Relaxed structures: Pt10InPb

Superlattices of Pt10InPb and Cu10InPb were built with (010) interfaces. Each has n planes of Pt and then n of Cu, and n was varied. Indices refer to the conventional cell of the ordered crystal (Pmmm). Each stands free: its atoms and lattice relaxed, so the two kinds of layer share one in-plane lattice. The two pure crystals are given unstrained, in the same structure.

Cu5Pt5InPb (Pmmm), 1 + 1 superlattice, relaxed in PBEsol:
{"group": "Pmmm", "cell": {"a": 3.763, "b": 3.978, "c": 11.692}, "sites": [["Cu", "1a", 0, 0, 0], ["Cu", "2q", 0, 0, 0.326], ["Cu", "2r", 0, 0.5, 0.1773], ["In", "1g", 0, 0.5, 0.5], ["Pb", "1f", 0.5, 0.5, 0], ["Pt", "1d", 0.5, 0, 0.5], ["Pt", "2s", 0.5, 0, 0.1671], ["Pt", "2t", 0.5, 0.5, 0.3289]]}

Cu5Pt5InPb (Pmm2), 2 + 2 superlattice, relaxed in PBEsol:
{"group": "Pmm2", "cell": {"a": 3.961, "b": 11.672, "c": 7.609}, "sites": [["Cu", "1a", 0, 0, 0.9966], ["Cu", "1b", 0, 0.5, 0.755], ["Cu", "2g", 0, 0.1813, 0.7606], ["Cu", "2g", 0, 0.3315, 0.99], ["Cu", "2h", 0.5, 0.1843, 0.9897], ["Cu", "2h", 0.5, 0.3324, 0.7543], ["In", "1d", 0.5, 0.5, 0.5032], ["In", "1d", 0.5, 0.5, 0.9905], ["Pb", "1c", 0.5, 0, 0.2455], ["Pb", "1c", 0.5, 0, 0.767], ["Pt", "1a", 0, 0, 0.5142], ["Pt", "1b", 0, 0.5, 0.2374], ["Pt", "2g", 0, 0.1707, 0.2316], ["Pt", "2g", 0, 0.335, 0.5132], ["Pt", "2h", 0.5, 0.1739, 0.5151], ["Pt", "2h", 0.5, 0.3313, 0.2408]]}

Cu10InPb (Pmmm), relaxed in PBEsol:
{"group": "Pmmm", "cell": {"a": 3.848, "b": 3.869, "c": 10.663}, "sites": [["Cu", "1a", 0, 0, 0], ["Cu", "1g", 0, 0.5, 0.5], ["Cu", "2q", 0, 0, 0.3278], ["Cu", "2r", 0, 0.5, 0.183], ["Cu", "2s", 0.5, 0, 0.181], ["Cu", "2t", 0.5, 0.5, 0.3312], ["In", "1d", 0.5, 0, 0.5], ["Pb", "1f", 0.5, 0.5, 0]]}
